Relaxed structures: YSb15

A second Y atom was put on Sb sites at different distances from the first, in Y-doped Sb. All runs used one cell of 16 atoms, in which the atoms and the lattice relaxed.

YSb15 (R3m), relaxed in r2SCAN:
{"group": "R3m", "cell": {"a": 8.698, "c": 22.807}, "sites": [["Sb", "3a", 0, 0, 0.379], ["Sb", "3a", 0, 0, 0.6305], ["Sb", "3a", 0, 0, 0.8781], ["Sb", "9b", 0.0016, 0.5008, 0.6119], ["Sb", "9b", 0.1676, 0.3351, 0.4442], ["Sb", "9b", 0.1742, 0.3484, 0.2169], ["Sb", "9b", 0.1745, 0.349, 0.7172], ["Y", "3a", 0, 0, 0.1418]]}

YSb15 (R3m), relaxed in PBEsol:
{"group": "R3m", "cell": {"a": 8.622, "c": 22.035}, "sites": [["Sb", "3a", 0, 0, 0.3757], ["Sb", "3a", 0, 0, 0.6364], ["Sb", "3a", 0, 0, 0.8747], ["Sb", "9b", 0.0007, 0.5004, 0.6118], ["Sb", "9b", 0.1671, 0.3343, 0.4451], ["Sb", "9b", 0.1791, 0.3583, 0.7165], ["Sb", "9b", 0.1794, 0.3587, 0.2152], ["Y", "3a", 0, 0, 0.1474]]}

YSb7 (Cm), middle pair, relaxed in r2SCAN:
{"group": "Cm", "cell": {"a": 12.586, "b": 8.739, "c": 4.524, "beta": 92.84}, "sites": [["Sb", "2a", 0.1156, 0, 0.5009], ["Sb", "2a", 0.1157, 0.5, 0.4981], ["Sb", "2a", 0.3733, 0, 0.4749], ["Sb", "4b", 0.1429, 0.249, 0.9269], ["Sb", "4b", 0.3729, 0.2542, 0.0552], ["Y", "2a", 0.3638, 0.5, 0.5619]]}

YSb7 (Cm), middle pair, relaxed in PBEsol:
{"group": "Cm", "cell": {"a": 12.359, "b": 8.688, "c": 4.391, "beta": 91.97}, "sites": [["Sb", "2a", 0.13, 0.5, 0.492], ["Sb", "2a", 0.3867, 0, 0.5218], ["Sb", "2a", 0.3871, 0.5, 0.5175], ["Sb", "4b", 0.1217, 0.2484, 0.9428], ["Sb", "4b", 0.3565, 0.2505, 0.0753], ["Y", "2a", 0.1397, 0, 0.4326]]}

YSb7 (Pm), far pair, relaxed in r2SCAN:
{"group": "Pm", "cell": {"a": 7.644, "b": 4.349, "c": 7.84, "beta": 108.94}, "sites": [["Sb", "1a", 0.1162, 0, 0.8543], ["Sb", "1a", 0.3966, 0, 0.6769], ["Sb", "1a", 0.6041, 0, 0.3567], ["Sb", "1a", 0.8868, 0, 0.1821], ["Sb", "1b", 0.1365, 0.5, 0.3657], ["Sb", "1b", 0.3578, 0.5, 0.1068], ["Sb", "1b", 0.6348, 0.5, 0.8654], ["Y", "1b", 0.8674, 0.5, 0.5921]]}

YSb7 (Pm), far pair, relaxed in PBEsol:
{"group": "Pm", "cell": {"a": 7.512, "b": 4.301, "c": 7.694, "beta": 108.89}, "sites": [["Sb", "1a", 0.1032, 0, 0.8533], ["Sb", "1a", 0.3971, 0, 0.6793], ["Sb", "1a", 0.5937, 0, 0.3564], ["Sb", "1a", 0.8897, 0, 0.1853], ["Sb", "1b", 0.1489, 0.5, 0.3737], ["Sb", "1b", 0.3566, 0.5, 0.0985], ["Sb", "1b", 0.6461, 0.5, 0.8712], ["Y", "1b", 0.8648, 0.5, 0.5823]]}
